Relaxed structures: SnMoTe4

One point defect at a time was put into SnMoTe4: Sn vacancy; Te vacancy (next to 3 Mo); Sn interstitial. The perfect cell has 24 atoms. Its lattice was held, and the atoms relaxed.

A neutral Sn vacancy in SnMoTe4 (P-6m2), 24-atom cell, relaxed in r2SCAN+rVV10:
{"group": "P-6m2", "cell": {"a": 7.283, "c": 14.905}, "sites": [["Mo", "1e", "2/3", "1/3", 0], ["Mo", "3j", 0.1676, 0.3352, 0], ["Sn", "3k", 0.0145, 0.5072, 0.5], ["Te", "2g", 0, 0, 0.1167], ["Te", "2i", "2/3", "1/3", 0.3601], ["Te", "6n", 0.1346, 0.2693, 0.3553], ["Te", "6n", 0.5, 0.0001, 0.1184]]}

A neutral Sn vacancy in SnMoTe4 (P-6m2), 24-atom cell, relaxed in rVV10:
{"group": "P-6m2", "cell": {"a": 7.364, "c": 15.072}, "sites": [["Mo", "1e", "2/3", "1/3", 0], ["Mo", "3j", 0.168, 0.3359, 0], ["Sn", "3k", 0.0153, 0.5077, 0.5], ["Te", "2g", 0, 0, 0.1172], ["Te", "2i", "2/3", "1/3", 0.3553], ["Te", "6n", 0.1363, 0.2726, 0.3492], ["Te", "6n", 0.5001, 0.0001, 0.1196]]}

A neutral Te vacancy (next to 3 Mo) in SnMoTe4 (P-6m2), 24-atom cell, relaxed in r2SCAN+rVV10:
{"group": "P3m1", "cell": {"a": 7.283, "c": 14.905}, "sites": [["Mo", "1c", "2/3", "1/3", 0.0001], ["Mo", "3d", 0.1635, 0.3269, 0.0016], ["Sn", "1a", 0, 0, 0.4939], ["Sn", "3d", 0.0006, 0.5003, 0.5], ["Te", "1a", 0, 0, 0.8851], ["Te", "1c", "2/3", "1/3", 0.3555], ["Te", "1c", "2/3", "1/3", 0.6468], ["Te", "3d", 0.0074, 0.5037, 0.8841], ["Te", "3d", 0.1635, 0.327, 0.6436], ["Te", "3d", 0.169, 0.338, 0.3521], ["Te", "3d", 0.501, 0.0021, 0.1186]]}

A neutral Te vacancy (next to 3 Mo) in SnMoTe4 (P-6m2), 24-atom cell, relaxed in rVV10:
{"group": "P3m1", "cell": {"a": 7.364, "c": 15.072}, "sites": [["Mo", "1c", "2/3", "1/3", 0.0002], ["Mo", "3d", 0.1629, 0.3258, 0.0015], ["Sn", "1a", 0, 0, 0.4999], ["Sn", "3d", 0.5012, 0.0023, 0.4982], ["Te", "1a", 0, 0, 0.8834], ["Te", "1c", "2/3", "1/3", 0.3417], ["Te", "1c", "2/3", "1/3", 0.6562], ["Te", "3d", 0.0067, 0.5033, 0.8834], ["Te", "3d", 0.1665, 0.3329, 0.3447], ["Te", "3d", 0.1676, 0.3353, 0.6527], ["Te", "3d", 0.5008, 0.0017, 0.1195]]}

A neutral Sn interstitial in SnMoTe4 (P-6m2), 24-atom cell, relaxed in r2SCAN+rVV10:
{"group": "P3m1", "cell": {"a": 7.283, "c": 14.905}, "sites": [["Mo", "1a", 0, 0, 0.9841], ["Mo", "3d", 0.0011, 0.5006, 0.9896], ["Sn", "1b", "1/3", "2/3", 0.5444], ["Sn", "1c", "2/3", "1/3", 0.2599], ["Sn", "3d", 0.329, 0.1645, 0.5022], ["Te", "1a", 0, 0, 0.3494], ["Te", "1a", 0, 0, 0.6421], ["Te", "1b", "1/3", "2/3", 0.1087], ["Te", "1b", "1/3", "2/3", 0.8712], ["Te", "3d", 0.0342, 0.5171, 0.3683], ["Te", "3d", 0.3272, 0.1636, 0.1046], ["Te", "3d", 0.336, 0.168, 0.8705], ["Te", "3d", 0.5117, 0.0235, 0.6557]]}

A neutral Sn interstitial in SnMoTe4 (P-6m2), 24-atom cell, relaxed in rVV10:
{"group": "P3m1", "cell": {"a": 7.364, "c": 15.072}, "sites": [["Mo", "1a", 0, 0, 0.9829], ["Mo", "3d", 0.0021, 0.501, 0.9891], ["Sn", "1b", "1/3", "2/3", 0.546], ["Sn", "1c", "2/3", "1/3", 0.2577], ["Sn", "3d", 0.3282, 0.1641, 0.5027], ["Te", "1a", 0, 0, 0.3461], ["Te", "1a", 0, 0, 0.6483], ["Te", "1b", "1/3", "2/3", 0.1098], ["Te", "1b", "1/3", "2/3", 0.8695], ["Te", "3d", 0.0361, 0.518, 0.3646], ["Te", "3d", 0.3256, 0.1628, 0.1043], ["Te", "3d", 0.3364, 0.1682, 0.8691], ["Te", "3d", 0.5118, 0.0236, 0.661]]}
